Crystal record: CaPdMg6 (P4/mmm)

CaPdMg6 was built from CaPdAl6 (P4/mmm) by replacing Al by Mg.

r2SCAN: meta-GGA DFT (VASP), gave the structure
HSE06: hybrid DFT (VASP), at the r2SCAN geometry
PBEsol: plane-wave DFT (VASP), relaxed for itself
PET-OMAD-S: machine-learned potential, relaxed for itself

Computing times, on virtual CPUs of a shared Intel Xeon server
Method | k-points | One run
r2SCAN (VASP) | 9×9×5 | 3.6 min on 1 CPU
PBEsol (VASP) | 9×9×5 | 85 s on 1 CPU
rMGGAC (VASP) | 9×9×5 | 56 min on 1 CPU
HSE06 (VASP) | 8×8×4 | 9.1 min on 8 CPUs
PET-OMAD-S | n/a | under 1 s on 1 CPU
One run is the wall time to compute the 8-atom cell from scratch, at fixed geometry with those k-points, plus any analysis of its bands, orbitals and charges, which differs between methods. HSE06 (VASP) takes its exact exchange from every second k-point along each axis.

A machine-learned potential finds that this structure, once disturbed, distorts and gains at least 77 meV per atom. Optical values are for the mean permittivity over polarisations, from direct transitions, broadened by 0.1 eV or more, and lack excitons, local fields and phonons. They have a k-mesh of their own (14×14×8), which can leave them a few per cent off. Free electrons have Gaussian fillings of 0.2 eV here, and an assumed damping of 0.1 eV. In tests on known metals, the reflectance of orange or red light was typically 5 points off, but up to 30 in coloured ones such as copper and gold. In tests on known crystals, the index and extinction at 193 nm were typically 0.1 off, and at times 0.6. HSE06 tends to make a metal's bands too wide and its moments too large, so a GGA is often nearer to measurement. The density of states is a broadened average over interpolated bands, and can be 20% or more from the value at the Fermi level itself.

Property | Method and value
Formation energy (eV/atom) | r2SCAN gives −0.099, PBEsol gives −0.099, PET-OMAD-S gives −0.102
Volume per atom (Å³) | r2SCAN gives 25.23, PBEsol gives 24.96, PET-OMAD-S gives 24.90
Reflectance at 589 nm (%) | r2SCAN gives 75.5, PBEsol gives 75.8
Refractive index at 589 nm | r2SCAN gives 1.06, PBEsol gives 1.22
Extinction coefficient at 193 nm | r2SCAN gives 1.30, PBEsol gives 1.24
Density of states at E_F (states/eV per atom) | r2SCAN gives 0.54, HSE06 gives 0.45, PBEsol gives 0.57

It has no band gap in r2SCAN. It has none in HSE06 either.

At 0 K, PET-OMAD-S finds almost no stiffness against one strain.

Tetragonal, P4/mmm (No. 123), with a = 4.454 Å, c = 10.175 Å
Mg 2h (1/2, 1/2, 0.1422), 4i (0, 1/2, 0.3503)
Ca 1a (0, 0, 0)
Pd 1b (0, 0, 1/2)